Relaxed structures: Cd3ZnS2Te2

In Cd3ZnS2Te2, one Zn atom in 4 was replaced by Cu, Ga or Au. All runs used one cell of 32 atoms, in which the atoms and the lattice relaxed.

Cd3ZnS2Te2 (Cmm2), relaxed in r2SCAN:
{"group": "Cmm2", "cell": {"a": 8.592, "b": 8.715, "c": 6.06}, "sites": [["Cd", "2b", 0, 0.5, 0.024], ["Cd", "4c", 0.25, 0.25, 0.4679], ["S", "4d", 0.2368, 0, 0.2396], ["Te", "4e", 0, 0.238, 0.7635], ["Zn", "2a", 0, 0, 0.0341]]}

Cu substituting for Zn in Cd3ZnS2Te2 (Cmm2), 1 in 4, relaxed in r2SCAN:
{"group": "Fmm2", "cell": {"a": 17.086, "b": 17.323, "c": 12.165}, "sites": [["Cd", "8c", 0, 0.2475, 0.9904], ["Cd", "8d", 0.2491, 0, 0.9862], ["Cd", "16e", 0.1228, 0.1254, 0.2655], ["Cd", "16e", 0.1255, 0.1236, 0.7677], ["Cu", "4a", 0, 0, 0.9746], ["S", "8d", 0.118, 0, 0.8814], ["S", "8d", 0.1182, 0, 0.3804], ["S", "16e", 0.1312, 0.2497, 0.8806], ["Te", "8c", 0, 0.1136, 0.1151], ["Te", "8c", 0, 0.1197, 0.6193], ["Te", "16e", 0.2495, 0.1308, 0.1187], ["Zn", "4a", 0, 0, 0.4833], ["Zn", "8b", 0.25, 0.25, 0.4833]]}

Cu substituting for Zn in Cd3ZnS2Te2 (Cmm2), 1 in 4, relaxed in PBEsol:
{"group": "Fmm2", "cell": {"a": 16.899, "b": 17.146, "c": 12.069}, "sites": [["Cd", "8c", 0, 0.2474, 0.9914], ["Cd", "8d", 0.249, 0, 0.9864], ["Cd", "16e", 0.1225, 0.1256, 0.2655], ["Cd", "16e", 0.1255, 0.1235, 0.7678], ["Cu", "4a", 0, 0, 0.9737], ["S", "8d", 0.1177, 0, 0.8818], ["S", "8d", 0.1187, 0, 0.3801], ["S", "16e", 0.1307, 0.2496, 0.8805], ["Te", "8c", 0, 0.1127, 0.1146], ["Te", "8c", 0, 0.1194, 0.6194], ["Te", "16e", 0.2494, 0.1309, 0.1188], ["Zn", "4a", 0, 0, 0.4827], ["Zn", "8b", 0.25, 0.25, 0.4828]]}

Ga substituting for Zn in Cd3ZnS2Te2 (Cmm2), 1 in 4, relaxed in r2SCAN:
{"group": "Fmm2", "cell": {"a": 17.284, "b": 17.456, "c": 12.165}, "sites": [["Cd", "8c", 0, 0.2488, 0.4841], ["Cd", "8d", 0.2475, 0, 0.4863], ["Cd", "16e", 0.1258, 0.1265, 0.765], ["Cd", "16e", 0.1261, 0.1246, 0.268], ["Ga", "4a", 0, 0, 0.9821], ["S", "8d", 0.1167, 0, 0.3804], ["S", "8d", 0.1187, 0, 0.8801], ["S", "16e", 0.132, 0.2499, 0.3807], ["Te", "8c", 0, 0.1198, 0.6195], ["Te", "8c", 0, 0.12, 0.1187], ["Te", "16e", 0.2493, 0.1304, 0.1182], ["Zn", "4a", 0, 0, 0.4847], ["Zn", "8b", 0.25, 0.25, 0.4836]]}

Ga substituting for Zn in Cd3ZnS2Te2 (Cmm2), 1 in 4, relaxed in PBEsol:
{"group": "Fmm2", "cell": {"a": 17.109, "b": 17.287, "c": 12.075}, "sites": [["Cd", "8c", 0, 0.2487, 0.4842], ["Cd", "8d", 0.2479, 0, 0.4871], ["Cd", "16e", 0.1256, 0.1266, 0.765], ["Cd", "16e", 0.1263, 0.1244, 0.268], ["Ga", "4a", 0, 0, 0.9827], ["S", "8d", 0.1173, 0, 0.3804], ["S", "8d", 0.1191, 0, 0.8798], ["S", "16e", 0.1316, 0.2498, 0.3804], ["Te", "8c", 0, 0.1196, 0.6195], ["Te", "8c", 0, 0.1204, 0.1193], ["Te", "16e", 0.2494, 0.1307, 0.1183], ["Zn", "4a", 0, 0, 0.4842], ["Zn", "8b", 0.25, 0.25, 0.4829]]}

Au substituting for Zn in Cd3ZnS2Te2 (Cmm2), 1 in 4, relaxed in r2SCAN:
{"group": "Fmm2", "cell": {"a": 17.195, "b": 17.331, "c": 12.232}, "sites": [["Au", "4a", 0, 0, 0.9605], ["Cd", "8c", 0, 0.2483, 0.9913], ["Cd", "8d", 0.2466, 0, 0.4885], ["Cd", "16e", 0.1233, 0.1257, 0.2676], ["Cd", "16e", 0.1271, 0.1262, 0.7653], ["S", "8d", 0.1167, 0, 0.3814], ["S", "8d", 0.1285, 0, 0.8733], ["S", "16e", 0.1313, 0.2498, 0.8825], ["Te", "8c", 0, 0.1164, 0.1201], ["Te", "8c", 0, 0.1193, 0.6213], ["Te", "16e", 0.248, 0.1312, 0.1186], ["Zn", "4a", 0, 0, 0.4847], ["Zn", "8b", 0.25, 0.25, 0.4836]]}

Au substituting for Zn in Cd3ZnS2Te2 (Cmm2), 1 in 4, relaxed in PBEsol:
{"group": "Fmm2", "cell": {"a": 17.012, "b": 17.171, "c": 12.129}, "sites": [["Au", "4a", 0, 0, 0.9622], ["Cd", "8c", 0, 0.2485, 0.9921], ["Cd", "8d", 0.247, 0, 0.4882], ["Cd", "16e", 0.1231, 0.126, 0.2677], ["Cd", "16e", 0.1271, 0.1261, 0.7652], ["S", "8d", 0.1172, 0, 0.3809], ["S", "8d", 0.1277, 0, 0.8735], ["S", "16e", 0.1308, 0.2496, 0.8824], ["Te", "8c", 0, 0.1161, 0.1198], ["Te", "8c", 0, 0.1189, 0.6213], ["Te", "16e", 0.2478, 0.1312, 0.1186], ["Zn", "4a", 0, 0, 0.4842], ["Zn", "8b", 0.25, 0.25, 0.4832]]}
